Relaxed structures: GeO2

One point defect at a time was put into GeO2: Ge vacancy; O interstitial; F interstitial. The perfect cell has 24 atoms. Its lattice was held, and the atoms relaxed.

A neutral Ge vacancy in GeO2 (P41212), 24-atom cell, spin-polarized, relaxed in PBEsol (VASP):
{"group": "C2", "cell": {"a": 16.001, "b": 7.04, "c": 7.04, "beta": 116.1}, "sites": [["Ge", "2a", 0, 0.9678, 0], ["Ge", "4c", 0.1048, 0.2909, 0.353], ["Ge", "4c", 0.1238, 0.7239, 0.7949], ["Ge", "4c", 0.2451, 0.5495, 0.2567], ["O", "4c", 0.0117, 0.2825, 0.6637], ["O", "4c", 0.0381, 0.8206, 0.8534], ["O", "4c", 0.0717, 0.54, 0.6007], ["O", "4c", 0.0947, 0.1024, 0.1754], ["O", "4c", 0.1365, 0.4931, 0.2508], ["O", "4c", 0.166, 0.8785, 0.6606], ["O", "4c", 0.207, 0.2497, 0.5843], ["O", "4c", 0.2217, 0.6222, 0.9998]]}

A neutral O interstitial in GeO2 (P41212), 24-atom cell, relaxed in PBEsol (VASP):
25
Lattice="0 0 -7.0401 -7.0401 0 0 3.5201 7.1844 3.5201" pbc="T T T"
Ge 0.038 1.758 -5.785
O -0.1 0.266 -4.885
O 0.178 3.278 -4.91
O 2.099 5.187 -3.758
O -2.112 5.715 -3.755
Ge 1.187 3.71 -3.536
O -2.053 1.506 -3.388
O -4.875 2.27 -3.39
O 0.11 7.163 -2.639
Ge -3.485 1.845 -2.428
O 0.126 4.021 -2.164
O -3.87 0.281 -1.738
O -3.261 3.22 -1.354
O -0.684 6.901 -1.408
Ge -0.016 5.3 -0.976
Ge -4.785 0.065 -0.262
O 1.528 5.623 -0.204
Ge 2.346 7.171 -0.013
O -5.69 1.522 0.109
Ge -2.321 3.428 0.115
O -1.275 4.831 0.133
O -1.421 1.945 0.29
O -3.407 3.83 1.44
O -3.664 6.88 1.379
Ge -3.517 5.376 2.274

A neutral F interstitial in GeO2 (P41212), 24-atom cell, spin-polarized, relaxed in PBEsol (VASP):
25
Lattice="0 0 -7.0401 -7.0401 0 0 3.5201 7.1844 3.5201" pbc="T T T"
Ge 0.105 1.826 -5.754
O -0.333 0.327 -4.977
O 0.13 3.309 -4.835
O 2.033 5.169 -3.694
O -2.245 5.78 -3.698
Ge -1.333 0.026 -3.548
Ge 1.201 3.645 -3.47
Ge -1.204 7.175 -3.495
O -2.218 1.517 -3.345
O -4.964 2.132 -3.331
Ge -3.587 1.798 -2.291
O -0.262 6.752 -2.091
O 0.191 3.845 -2.049
O -3.801 0.271 -1.442
O -3.347 3.291 -1.41
Ge -0.1 5.309 -1.124
O -0.978 2.31 -0.094
O -1.489 5.01 -0.109
O 1.313 5.695 -0.143
Ge -2.437 3.504 0.082
O -5.501 1.539 0.339
F -2.759 1.759 0.781
O -3.482 4.024 1.398
O 3.227 6.984 1.373
Ge -3.623 5.506 2.298
